Computed properties of Ni3N (P-6m2)

Ni3N was built from Mn3N (P-6m2) by replacing Mn by Ni.

PBEsol: plane-wave DFT (our DFT code), gave the structure
PET-OMat-S: machine-learned potential, relaxed for itself
v2-sregTM: meta-GGA DFT (VASP), at the PBEsol geometry

Computing times, on virtual CPUs of a shared AMD EPYC server
Method | k-points | One run
PBEsol (our DFT code) | 17×17×6 | 48 s on 1 CPU
v2-sregTM (VASP) | 17×17×6 | not given
r2SCAN (our DFT code) | 17×17×6 | 43 s on 1 CPU
RPA@PBEsol (VASP) | n/a | not given
PET-OMat-S | n/a | under 1 s on 1 CPU
PBEsol+DMFT (w2dynamics) | 28×28×10 | not given
One run is the wall time to compute the 4-atom cell from scratch, at fixed geometry with those k-points, plus any analysis of its bands, orbitals and charges, which differs between methods. The RPA's time for a cell covers about twenty starts of its program, on the primitive cell and several k-meshes, which count as one run. DMFT's k-points and times are for primitive cells, which can have fewer atoms, and one run covers its bands and all the iterations of its loop.

v2-sregTM is a simplified and regularised form of Tao and Mo's meta-GGA. Bulk Ni3N was computed with parallel spins. At its relaxed geometry under PBEsol, one antiparallel start ends within 15 meV per magnetic atom, so the true order is left open.

data_Ni3N
_symmetry_space_group_name_H-M 'P-6m2'
_symmetry_Int_Tables_number 187
_cell_length_a 2.601
_cell_length_b 2.601
_cell_length_c 6.416
_cell_angle_alpha 90
_cell_angle_beta 90
_cell_angle_gamma 120
loop_
_atom_site_label
_atom_site_fract_x
_atom_site_fract_y
_atom_site_fract_z
N1 0.6667 0.3333 0.5
Ni1 0.6667 0.3333 0
Ni2 0 0 0.3128

Method | Formation energy (eV/atom) | Spin moment per atom (μB) | Volume per atom (Å³) | Bulk modulus (GPa)
PBEsol | 0.180 | 0.14 | 9.40 | 222
PET-OMat-S | 0.210 | n/a | 9.71 | 212
v2-sregTM | n/a | 0.16 | n/a | n/a

It has no band gap in PBEsol, and the states at the Fermi level are mainly Ni d. Local-orbital LDA in the program CP2K disagrees on the formation energy, giving 0.055 eV/atom. The hybrid HSE06 in our DFT code has no result, as its electronic state failed the program's own checks. The hybrid HSE06 in the program VASP has no result, as it failed a test of convergence. Dynamical mean-field theory (PBEsol+DMFT in w2dynamics; U = 8.9 eV and J = 0.93 eV on Ni d; a static U of 6 eV on N p) describes the paramagnet at 600 K. Such results depend on U and J, and some true Mott insulators stay metals. The paramagnet is a Fermi liquid. It has a mass enhancement of 2.7 and no large unscreened d moment.

A sample of this composition has been made, with a cell that fits P6322 (quoted by Friedrich et al., 2011).

At 0 K, PBEsol finds no imaginary vibration at the zone centre. In PBEsol it is unstable against its elements. The RPA's numerical error is about 5 meV per atom in a crystal with a clear gap and 15 in one without (40 in a magnetic metal), or at times three times that, so it doesn't resolve smaller differences. Its formation energies count from magnetic elements whose own energies can be 0.1 to 0.2 eV per atom off. In RPA@PBEsol (VASP), at the PBEsol geometry and so with some strain energy, this crystal's formation energy from the elements is 0.304 eV/atom.